Relaxed structures: Gd3ZrO

In Gd3ZrO, every Zr atom was replaced by Ti or Hf. Each began in the structure of Gd3ZrO, and the atoms and the lattice relaxed within its symmetry.

Gd3TiO (P-4m2), held on the lattice of Gd3ZrO, spin-polarized, relaxed in PBEsol (doubtful):
{"group": "P-4m2", "cell": {"a": 4.8, "c": 4.79}, "sites": [["Gd", "1b", 0.5, 0.5, 0], ["Gd", "2g", 0, 0.5, 0.4979], ["O", "1c", 0.5, 0.5, 0.5], ["Ti", "1a", 0, 0, 0]]}
